Relaxed structures: GaBNP

One point defect at a time was put into GaBNP: B-on-Ga antisite; Ga interstitial. The perfect cell has 36 atoms. Its lattice was held, and the atoms relaxed.

GaBNP (P3m1), relaxed in SCAN+rVV10 (VASP):
{"group": "P3m1", "cell": {"a": 3.179, "c": 5.349}, "sites": [["B", "1c", "2/3", "1/3", 0.5413], ["Ga", "1a", 0, 0, 0.9668], ["N", "1c", "2/3", "1/3", 0.8368], ["P", "1a", 0, 0, 0.4051]]}

A neutral B-on-Ga antisite in GaBNP (P3m1), 36-atom cell, relaxed in r2SCAN (our DFT code):
{"group": "R3m", "cell": {"a": 9.564, "c": 16.071}, "sites": [["B", "3a", 0, 0, 0.3537], ["B", "9b", 0.1074, 0.2148, 0.4836], ["B", "9b", 0.1098, 0.2197, 0.1552], ["B", "9b", 0.1107, 0.5554, 0.4855], ["Ga", "3a", 0, 0, 0.0123], ["Ga", "3a", 0, 0, 0.6785], ["Ga", "18c", 0.0063, 0.3373, 0.0108], ["N", "9b", 0.0956, 0.1912, 0.3833], ["N", "9b", 0.1101, 0.555, 0.3869], ["N", "9b", 0.1103, 0.2207, 0.0558], ["P", "3a", 0, 0, 0.209], ["P", "3a", 0, 0, 0.5336], ["P", "3a", 0, 0, 0.8651], ["P", "18c", 0.0003, 0.3321, 0.5303]]}

A neutral B-on-Ga antisite in GaBNP (P3m1), 36-atom cell, relaxed in PBEsol (our DFT code):
{"group": "R3m", "cell": {"a": 9.536, "c": 16.053}, "sites": [["B", "3a", 0, 0, 0.3534], ["B", "9b", 0.1075, 0.2149, 0.4831], ["B", "9b", 0.1097, 0.2194, 0.1555], ["B", "9b", 0.1107, 0.5554, 0.4855], ["Ga", "3a", 0, 0, 0.0122], ["Ga", "3a", 0, 0, 0.6783], ["Ga", "18c", 0.0062, 0.3373, 0.0107], ["N", "9b", 0.0953, 0.1905, 0.3833], ["N", "9b", 0.11, 0.555, 0.3872], ["N", "9b", 0.1103, 0.2206, 0.0564], ["P", "3a", 0, 0, 0.2099], ["P", "3a", 0, 0, 0.5333], ["P", "3a", 0, 0, 0.8651], ["P", "18c", 0.0005, 0.3321, 0.5302]]}

A neutral B-on-Ga antisite in GaBNP (P3m1), 36-atom cell, relaxed in SCAN+rVV10 (VASP):
{"group": "R3m", "cell": {"a": 9.538, "c": 16.046}, "sites": [["B", "3a", 0, 0, 0.3535], ["B", "9b", 0.1075, 0.2149, 0.4838], ["B", "9b", 0.1097, 0.2194, 0.1554], ["B", "9b", 0.1107, 0.5554, 0.4858], ["Ga", "3a", 0, 0, 0.0116], ["Ga", "3a", 0, 0, 0.6781], ["Ga", "18c", 0.0062, 0.3372, 0.0106], ["N", "9b", 0.0955, 0.191, 0.3834], ["N", "9b", 0.1101, 0.5551, 0.3872], ["N", "9b", 0.1102, 0.2205, 0.0559], ["P", "3a", 0, 0, 0.2092], ["P", "3a", 0, 0, 0.5335], ["P", "3a", 0, 0, 0.8649], ["P", "18c", 0.0002, 0.3319, 0.5301]]}

A neutral Ga interstitial in GaBNP (P3m1), 36-atom cell, relaxed in r2SCAN (our DFT code):
{"group": "R3m", "cell": {"a": 9.564, "c": 16.071}, "sites": [["B", "9b", 0.2123, 0.1062, 0.3717], ["B", "9b", 0.2198, 0.4396, 0.7071], ["B", "9b", 0.2205, 0.1103, 0.7103], ["Ga", "3a", 0, 0, 0.1459], ["Ga", "9b", 0.1013, 0.5506, 0.9039], ["Ga", "9b", 0.1105, 0.221, 0.5671], ["Ga", "9b", 0.1109, 0.2218, 0.9015], ["N", "9b", 0.2168, 0.1084, 0.6126], ["N", "9b", 0.2212, 0.4424, 0.9427], ["N", "9b", 0.2216, 0.4433, 0.6102], ["P", "9b", 0.0902, 0.5451, 0.7512], ["P", "9b", 0.1107, 0.2213, 0.4205], ["P", "9b", 0.1107, 0.2214, 0.7558]]}

A neutral Ga interstitial in GaBNP (P3m1), 36-atom cell, relaxed in PBEsol (our DFT code):
{"group": "R3m", "cell": {"a": 9.536, "c": 16.053}, "sites": [["B", "9b", 0.2114, 0.1057, 0.3711], ["B", "9b", 0.2201, 0.4402, 0.7076], ["B", "9b", 0.2202, 0.1101, 0.7106], ["Ga", "3a", 0, 0, 0.1478], ["Ga", "9b", 0.0982, 0.5491, 0.9034], ["Ga", "9b", 0.1108, 0.2216, 0.5668], ["Ga", "9b", 0.1109, 0.2218, 0.9011], ["N", "9b", 0.2154, 0.1077, 0.6133], ["N", "9b", 0.2217, 0.4434, 0.9422], ["N", "9b", 0.2217, 0.4435, 0.6107], ["P", "9b", 0.0895, 0.5448, 0.751], ["P", "9b", 0.1108, 0.2215, 0.4204], ["P", "9b", 0.1108, 0.2216, 0.756]]}

A neutral Ga interstitial in GaBNP (P3m1), 36-atom cell, relaxed in SCAN+rVV10 (VASP):
{"group": "R3m", "cell": {"a": 9.538, "c": 16.046}, "sites": [["B", "9b", 0.2132, 0.1066, 0.372], ["B", "9b", 0.2202, 0.4405, 0.7073], ["B", "9b", 0.2204, 0.1102, 0.7107], ["Ga", "3a", 0, 0, 0.15], ["Ga", "9b", 0.0988, 0.5494, 0.9034], ["Ga", "9b", 0.1108, 0.2217, 0.5668], ["Ga", "9b", 0.111, 0.222, 0.9006], ["N", "9b", 0.2157, 0.1079, 0.613], ["N", "9b", 0.2212, 0.4424, 0.9428], ["N", "9b", 0.2219, 0.4437, 0.6101], ["P", "9b", 0.092, 0.546, 0.7506], ["P", "9b", 0.1106, 0.2212, 0.4204], ["P", "9b", 0.1109, 0.2218, 0.7557]]}
